Relaxed structures: PbGe3SSe3

A uniaxial stress strained PbGe3SSe3 along [010]. Positive strain is tensile. Indices refer to the conventional cell of the ordered crystal (Cm). The atoms and the rest of the lattice relaxed, so that the only stress is the imposed one.

PbGe3SSe3 (Cm), relaxed in HSE06 (our DFT code):
{"group": "Cm", "cell": {"a": 14.411, "b": 3.979, "c": 6.931, "beta": 99.32}, "sites": [["Ge", "2a", 0.2211, 0, 0.7428], ["Ge", "2a", 0.4902, 0, 0.5077], ["Ge", "2a", 0.4907, 0.5, 0.9901], ["Pb", "2a", 0.2416, 0.5, 0.2401], ["S", "2a", 0.1342, 0.5, 0.8561], ["Se", "2a", 0.1285, 0, 0.3949], ["Se", "2a", 0.3919, 0.5, 0.6372], ["Se", "2a", 0.4019, 0, 0.1312]]}

PbGe3SSe3 (Cm), relaxed in r2SCAN (our DFT code):
{"group": "Cm", "cell": {"a": 14.681, "b": 3.971, "c": 6.906, "beta": 99.05}, "sites": [["Ge", "2a", 0.2189, 0, 0.7426], ["Ge", "2a", 0.4889, 0, 0.5061], ["Ge", "2a", 0.49, 0.5, 0.9907], ["Pb", "2a", 0.241, 0.5, 0.2395], ["S", "2a", 0.1348, 0.5, 0.8575], ["Se", "2a", 0.1298, 0, 0.3943], ["Se", "2a", 0.3936, 0.5, 0.6366], ["Se", "2a", 0.403, 0, 0.1327]]}

PbGe3SSe3 (Cm), relaxed in vdW-DF2 (VASP):
{"group": "Cm", "cell": {"a": 15.593, "b": 4.148, "c": 7.196, "beta": 98.81}, "sites": [["Ge", "2a", 0.2199, 0, 0.7434], ["Ge", "2a", 0.4852, 0, 0.5018], ["Ge", "2a", 0.4867, 0.5, 0.9898], ["Pb", "2a", 0.2389, 0.5, 0.2394], ["S", "2a", 0.14, 0.5, 0.8633], ["Se", "2a", 0.1336, 0, 0.3943], ["Se", "2a", 0.3944, 0.5, 0.6361], ["Se", "2a", 0.4013, 0, 0.1319]]}

PbGe3SSe3 (Cm), relaxed in r2SCAN+rVV10 (our DFT code):
{"group": "Cm", "cell": {"a": 14.217, "b": 3.968, "c": 6.907, "beta": 99.3}, "sites": [["Ge", "2a", 0.2222, 0, 0.743], ["Ge", "2a", 0.4903, 0, 0.5079], ["Ge", "2a", 0.492, 0.5, 0.9895], ["Pb", "2a", 0.2426, 0.5, 0.2394], ["S", "2a", 0.1334, 0.5, 0.8561], ["Se", "2a", 0.1276, 0, 0.3953], ["Se", "2a", 0.3902, 0.5, 0.6381], ["Se", "2a", 0.4017, 0, 0.1308]]}

PbGe3SSe3 (Cm), relaxed in HISS (our DFT code):
{"group": "Cm", "cell": {"a": 14.762, "b": 3.943, "c": 6.87, "beta": 99.09}, "sites": [["Ge", "2a", 0.2188, 0, 0.7432], ["Ge", "2a", 0.4882, 0, 0.5047], ["Ge", "2a", 0.4891, 0.5, 0.9906], ["Pb", "2a", 0.2399, 0.5, 0.2399], ["S", "2a", 0.1358, 0.5, 0.8583], ["Se", "2a", 0.1309, 0, 0.395], ["Se", "2a", 0.3944, 0.5, 0.636], ["Se", "2a", 0.4028, 0, 0.1324]]}

PbGe3SSe3 (Cm), -0.75% uniaxial strain along [010], relaxed in HSE06 (our DFT code):
{"group": "Cm", "cell": {"a": 14.492, "b": 3.948, "c": 6.944, "beta": 99.62}, "sites": [["Ge", "2a", 0.2207, 0, 0.7431], ["Ge", "2a", 0.4903, 0, 0.508], ["Ge", "2a", 0.4906, 0.5, 0.9913], ["Pb", "2a", 0.2414, 0.5, 0.241], ["S", "2a", 0.134, 0.5, 0.8556], ["Se", "2a", 0.1286, 0, 0.3942], ["Se", "2a", 0.3924, 0.5, 0.6361], ["Se", "2a", 0.402, 0, 0.1307]]}

PbGe3SSe3 (Cm), -0.75% uniaxial strain along [010], relaxed in PBEsol (our DFT code):
{"group": "Cm", "cell": {"a": 13.538, "b": 3.948, "c": 6.951, "beta": 99.99}, "sites": [["Ge", "2a", 0.2312, 0, 0.7455], ["Ge", "2a", 0.4935, 0, 0.5103], ["Ge", "2a", 0.4973, 0.5, 0.9853], ["Pb", "2a", 0.2448, 0.5, 0.2374], ["S", "2a", 0.1295, 0.5, 0.8546], ["Se", "2a", 0.1225, 0, 0.3985], ["Se", "2a", 0.3823, 0.5, 0.6419], ["Se", "2a", 0.3989, 0, 0.1265]]}

PbGe3SSe3 (Cm), -0.75% uniaxial strain along [010], relaxed in r2SCAN (our DFT code):
{"group": "Cm", "cell": {"a": 14.778, "b": 3.941, "c": 6.918, "beta": 99.38}, "sites": [["Ge", "2a", 0.2186, 0, 0.7429], ["Ge", "2a", 0.4889, 0, 0.5064], ["Ge", "2a", 0.4899, 0.5, 0.9918], ["Pb", "2a", 0.2408, 0.5, 0.2404], ["S", "2a", 0.1348, 0.5, 0.8572], ["Se", "2a", 0.1299, 0, 0.3936], ["Se", "2a", 0.394, 0.5, 0.6356], ["Se", "2a", 0.4031, 0, 0.1321]]}

PbGe3SSe3 (Cm), -0.75% uniaxial strain along [010], relaxed in vdW-DF2 (VASP):
{"group": "Cm", "cell": {"a": 15.666, "b": 4.117, "c": 7.213, "beta": 99.18}, "sites": [["Ge", "2a", 0.2198, 0, 0.7436], ["Ge", "2a", 0.4852, 0, 0.5026], ["Ge", "2a", 0.4867, 0.5, 0.9912], ["Pb", "2a", 0.2387, 0.5, 0.2402], ["S", "2a", 0.1401, 0.5, 0.8625], ["Se", "2a", 0.1336, 0, 0.3933], ["Se", "2a", 0.3945, 0.5, 0.6352], ["Se", "2a", 0.4013, 0, 0.1314]]}

PbGe3SSe3 (Cm), -0.75% uniaxial strain along [010], relaxed in r2SCAN+rVV10 (our DFT code):
{"group": "Cm", "cell": {"a": 14.293, "b": 3.938, "c": 6.921, "beta": 99.62}, "sites": [["Ge", "2a", 0.222, 0, 0.7433], ["Ge", "2a", 0.4903, 0, 0.5083], ["Ge", "2a", 0.4918, 0.5, 0.9908], ["Pb", "2a", 0.2424, 0.5, 0.2403], ["S", "2a", 0.1334, 0.5, 0.8555], ["Se", "2a", 0.1276, 0, 0.3946], ["Se", "2a", 0.3907, 0.5, 0.6372], ["Se", "2a", 0.4017, 0, 0.1301]]}

PbGe3SSe3 (Cm), -0.75% uniaxial strain along [010], relaxed in HISS (our DFT code):
{"group": "Cm", "cell": {"a": 14.856, "b": 3.913, "c": 6.883, "beta": 99.4}, "sites": [["Ge", "2a", 0.2185, 0, 0.7434], ["Ge", "2a", 0.4882, 0, 0.5051], ["Ge", "2a", 0.489, 0.5, 0.9918], ["Pb", "2a", 0.2397, 0.5, 0.2408], ["S", "2a", 0.1359, 0.5, 0.8578], ["Se", "2a", 0.131, 0, 0.3942], ["Se", "2a", 0.3948, 0.5, 0.6351], ["Se", "2a", 0.403, 0, 0.1319]]}

PbGe3SSe3 (Cm), -1.5% uniaxial strain along [010], relaxed in HSE06 (our DFT code):
{"group": "Cm", "cell": {"a": 14.571, "b": 3.919, "c": 6.96, "beta": 99.94}, "sites": [["Ge", "2a", 0.2204, 0, 0.7433], ["Ge", "2a", 0.4903, 0, 0.5086], ["Ge", "2a", 0.4905, 0.5, 0.9925], ["Pb", "2a", 0.2413, 0.5, 0.242], ["S", "2a", 0.1339, 0.5, 0.8549], ["Se", "2a", 0.1287, 0, 0.3935], ["Se", "2a", 0.3928, 0.5, 0.6352], ["Se", "2a", 0.402, 0, 0.1301]]}

PbGe3SSe3 (Cm), -1.5% uniaxial strain along [010], relaxed in PBEsol (our DFT code):
{"group": "Cm", "cell": {"a": 13.606, "b": 3.918, "c": 6.96, "beta": 100.23}, "sites": [["Ge", "2a", 0.2309, 0, 0.7456], ["Ge", "2a", 0.4933, 0, 0.5108], ["Ge", "2a", 0.4971, 0.5, 0.9865], ["Pb", "2a", 0.2446, 0.5, 0.2383], ["S", "2a", 0.1298, 0.5, 0.854], ["Se", "2a", 0.1226, 0, 0.3977], ["Se", "2a", 0.3828, 0.5, 0.6412], ["Se", "2a", 0.3989, 0, 0.126]]}

PbGe3SSe3 (Cm), -1.5% uniaxial strain along [010], relaxed in r2SCAN (our DFT code):
{"group": "Cm", "cell": {"a": 14.875, "b": 3.911, "c": 6.933, "beta": 99.75}, "sites": [["Ge", "2a", 0.2184, 0, 0.743], ["Ge", "2a", 0.4889, 0, 0.5069], ["Ge", "2a", 0.4897, 0.5, 0.9933], ["Pb", "2a", 0.2406, 0.5, 0.2413], ["S", "2a", 0.1349, 0.5, 0.8565], ["Se", "2a", 0.13, 0, 0.3927], ["Se", "2a", 0.3945, 0.5, 0.6347], ["Se", "2a", 0.403, 0, 0.1315]]}

PbGe3SSe3 (Cm), -1.5% uniaxial strain along [010], relaxed in vdW-DF2 (VASP):
{"group": "Cm", "cell": {"a": 15.748, "b": 4.086, "c": 7.231, "beta": 99.59}, "sites": [["Ge", "2a", 0.2197, 0, 0.744], ["Ge", "2a", 0.4852, 0, 0.5033], ["Ge", "2a", 0.4866, 0.5, 0.9926], ["Pb", "2a", 0.2386, 0.5, 0.2411], ["S", "2a", 0.1401, 0.5, 0.8618], ["Se", "2a", 0.1337, 0, 0.3924], ["Se", "2a", 0.3948, 0.5, 0.6342], ["Se", "2a", 0.4014, 0, 0.1307]]}

PbGe3SSe3 (Cm), -1.5% uniaxial strain along [010], relaxed in r2SCAN+rVV10 (our DFT code):
{"group": "Cm", "cell": {"a": 14.372, "b": 3.909, "c": 6.935, "beta": 99.95}, "sites": [["Ge", "2a", 0.2217, 0, 0.7435], ["Ge", "2a", 0.4904, 0, 0.5089], ["Ge", "2a", 0.4917, 0.5, 0.9922], ["Pb", "2a", 0.2423, 0.5, 0.2413], ["S", "2a", 0.1334, 0.5, 0.8548], ["Se", "2a", 0.1277, 0, 0.3938], ["Se", "2a", 0.3911, 0.5, 0.6362], ["Se", "2a", 0.4017, 0, 0.1295]]}

PbGe3SSe3 (Cm), -1.5% uniaxial strain along [010], relaxed in HISS (our DFT code):
{"group": "Cm", "cell": {"a": 14.958, "b": 3.884, "c": 6.897, "beta": 99.74}, "sites": [["Ge", "2a", 0.2183, 0, 0.7436], ["Ge", "2a", 0.4881, 0, 0.5056], ["Ge", "2a", 0.4888, 0.5, 0.9931], ["Pb", "2a", 0.2395, 0.5, 0.2416], ["S", "2a", 0.1359, 0.5, 0.8572], ["Se", "2a", 0.1312, 0, 0.3934], ["Se", "2a", 0.3952, 0.5, 0.6341], ["Se", "2a", 0.403, 0, 0.1314]]}

PbGe3SSe3 (Cm), -2.25% uniaxial strain along [010], relaxed in HSE06 (our DFT code):
{"group": "Cm", "cell": {"a": 14.662, "b": 3.889, "c": 6.978, "beta": 100.36}, "sites": [["Ge", "2a", 0.2202, 0, 0.7435], ["Ge", "2a", 0.4903, 0, 0.5092], ["Ge", "2a", 0.4903, 0.5, 0.9944], ["Pb", "2a", 0.2411, 0.5, 0.2432], ["S", "2a", 0.134, 0.5, 0.8539], ["Se", "2a", 0.1289, 0, 0.3924], ["Se", "2a", 0.3933, 0.5, 0.634], ["Se", "2a", 0.4019, 0, 0.1293]]}

PbGe3SSe3 (Cm), -2.25% uniaxial strain along [010], relaxed in PBEsol (our DFT code):
{"group": "Cm", "cell": {"a": 13.686, "b": 3.888, "c": 6.969, "beta": 100.53}, "sites": [["Ge", "2a", 0.2304, 0, 0.7458], ["Ge", "2a", 0.4932, 0, 0.5116], ["Ge", "2a", 0.4968, 0.5, 0.9886], ["Pb", "2a", 0.2443, 0.5, 0.2398], ["S", "2a", 0.1303, 0.5, 0.853], ["Se", "2a", 0.1226, 0, 0.3963], ["Se", "2a", 0.3837, 0.5, 0.6401], ["Se", "2a", 0.3987, 0, 0.1248]]}

PbGe3SSe3 (Cm), -2.25% uniaxial strain along [010], relaxed in r2SCAN (our DFT code):
{"group": "Cm", "cell": {"a": 14.976, "b": 3.882, "c": 6.949, "beta": 100.14}, "sites": [["Ge", "2a", 0.2181, 0, 0.7432], ["Ge", "2a", 0.4888, 0, 0.5075], ["Ge", "2a", 0.4896, 0.5, 0.9949], ["Pb", "2a", 0.2404, 0.5, 0.2423], ["S", "2a", 0.1349, 0.5, 0.8557], ["Se", "2a", 0.1302, 0, 0.3917], ["Se", "2a", 0.3949, 0.5, 0.6337], ["Se", "2a", 0.4031, 0, 0.131]]}

PbGe3SSe3 (Cm), -2.25% uniaxial strain along [010], relaxed in vdW-DF2 (VASP):
{"group": "Cm", "cell": {"a": 15.835, "b": 4.054, "c": 7.249, "beta": 99.99}, "sites": [["Ge", "2a", 0.2196, 0, 0.7442], ["Ge", "2a", 0.4851, 0, 0.5042], ["Ge", "2a", 0.4865, 0.5, 0.9942], ["Pb", "2a", 0.2385, 0.5, 0.242], ["S", "2a", 0.1402, 0.5, 0.8609], ["Se", "2a", 0.1337, 0, 0.3914], ["Se", "2a", 0.395, 0.5, 0.6332], ["Se", "2a", 0.4013, 0, 0.1299]]}

PbGe3SSe3 (Cm), -2.25% uniaxial strain along [010], relaxed in r2SCAN+rVV10 (our DFT code):
{"group": "Cm", "cell": {"a": 14.457, "b": 3.879, "c": 6.953, "beta": 100.35}, "sites": [["Ge", "2a", 0.2214, 0, 0.7437], ["Ge", "2a", 0.4904, 0, 0.5096], ["Ge", "2a", 0.4915, 0.5, 0.994], ["Pb", "2a", 0.2421, 0.5, 0.2425], ["S", "2a", 0.1335, 0.5, 0.8538], ["Se", "2a", 0.1278, 0, 0.3927], ["Se", "2a", 0.3917, 0.5, 0.6351], ["Se", "2a", 0.4016, 0, 0.1286]]}

PbGe3SSe3 (Cm), -2.25% uniaxial strain along [010], relaxed in HISS (our DFT code):
{"group": "Cm", "cell": {"a": 15.06, "b": 3.854, "c": 6.913, "beta": 100.1}, "sites": [["Ge", "2a", 0.218, 0, 0.7438], ["Ge", "2a", 0.488, 0, 0.5062], ["Ge", "2a", 0.4886, 0.5, 0.9945], ["Pb", "2a", 0.2393, 0.5, 0.2425], ["S", "2a", 0.136, 0.5, 0.8565], ["Se", "2a", 0.1314, 0, 0.3926], ["Se", "2a", 0.3955, 0.5, 0.6331], ["Se", "2a", 0.4032, 0, 0.1309]]}

PbGe3SSe3 (Cm), -2.25% uniaxial strain along [010], other dimensions held, relaxed in HSE06 (our DFT code):
{"group": "Cm", "cell": {"a": 14.412, "b": 3.889, "c": 6.93, "beta": 99.29}, "sites": [["Ge", "2a", 0.2215, 0, 0.7421], ["Ge", "2a", 0.4901, 0, 0.5083], ["Ge", "2a", 0.4921, 0.5, 0.9902], ["Pb", "2a", 0.242, 0.5, 0.2394], ["S", "2a", 0.1331, 0.5, 0.8559], ["Se", "2a", 0.128, 0, 0.3946], ["Se", "2a", 0.3907, 0.5, 0.6376], ["Se", "2a", 0.4026, 0, 0.1319]]}

PbGe3SSe3 (Cm), -2.25% uniaxial strain along [010], other dimensions held, relaxed in PBEsol (our DFT code):
{"group": "Cm", "cell": {"a": 13.475, "b": 3.888, "c": 6.942, "beta": 99.77}, "sites": [["Ge", "2a", 0.2326, 0, 0.7452], ["Ge", "2a", 0.4934, 0, 0.509], ["Ge", "2a", 0.499, 0.5, 0.9826], ["Pb", "2a", 0.2454, 0.5, 0.2355], ["S", "2a", 0.128, 0.5, 0.8559], ["Se", "2a", 0.1219, 0, 0.4004], ["Se", "2a", 0.3803, 0.5, 0.6434], ["Se", "2a", 0.3993, 0, 0.128]]}

PbGe3SSe3 (Cm), -2.25% uniaxial strain along [010], other dimensions held, relaxed in r2SCAN (our DFT code):
{"group": "Cm", "cell": {"a": 14.684, "b": 3.882, "c": 6.905, "beta": 99.04}, "sites": [["Ge", "2a", 0.2194, 0, 0.7416], ["Ge", "2a", 0.489, 0, 0.507], ["Ge", "2a", 0.4912, 0.5, 0.9907], ["Pb", "2a", 0.2414, 0.5, 0.2389], ["S", "2a", 0.134, 0.5, 0.8575], ["Se", "2a", 0.1291, 0, 0.3939], ["Se", "2a", 0.3924, 0.5, 0.6371], ["Se", "2a", 0.4036, 0, 0.1334]]}

PbGe3SSe3 (Cm), -2.25% uniaxial strain along [010], other dimensions held, relaxed in vdW-DF2 (VASP):
{"group": "Cm", "cell": {"a": 15.605, "b": 4.054, "c": 7.195, "beta": 98.76}, "sites": [["Ge", "2a", 0.2204, 0, 0.7425], ["Ge", "2a", 0.485, 0, 0.5023], ["Ge", "2a", 0.4879, 0.5, 0.9898], ["Pb", "2a", 0.2393, 0.5, 0.239], ["S", "2a", 0.1396, 0.5, 0.8636], ["Se", "2a", 0.133, 0, 0.394], ["Se", "2a", 0.3932, 0.5, 0.6365], ["Se", "2a", 0.4018, 0, 0.1322]]}

PbGe3SSe3 (Cm), -2.25% uniaxial strain along [010], other dimensions held, relaxed in r2SCAN+rVV10 (our DFT code):
{"group": "Cm", "cell": {"a": 14.215, "b": 3.879, "c": 6.906, "beta": 99.29}, "sites": [["Ge", "2a", 0.2228, 0, 0.7423], ["Ge", "2a", 0.4902, 0, 0.5085], ["Ge", "2a", 0.4932, 0.5, 0.9893], ["Pb", "2a", 0.2429, 0.5, 0.2386], ["S", "2a", 0.1324, 0.5, 0.856], ["Se", "2a", 0.127, 0, 0.3953], ["Se", "2a", 0.389, 0.5, 0.6385], ["Se", "2a", 0.4023, 0, 0.1315]]}

PbGe3SSe3 (Cm), -2.25% uniaxial strain along [010], other dimensions held, relaxed in HISS (our DFT code):
{"group": "Cm", "cell": {"a": 14.757, "b": 3.854, "c": 6.87, "beta": 99.09}, "sites": [["Ge", "2a", 0.2192, 0, 0.742], ["Ge", "2a", 0.4882, 0, 0.5061], ["Ge", "2a", 0.4902, 0.5, 0.9913], ["Pb", "2a", 0.2403, 0.5, 0.2393], ["S", "2a", 0.1349, 0.5, 0.8577], ["Se", "2a", 0.1303, 0, 0.3941], ["Se", "2a", 0.3933, 0.5, 0.6363], ["Se", "2a", 0.4035, 0, 0.1332]]}
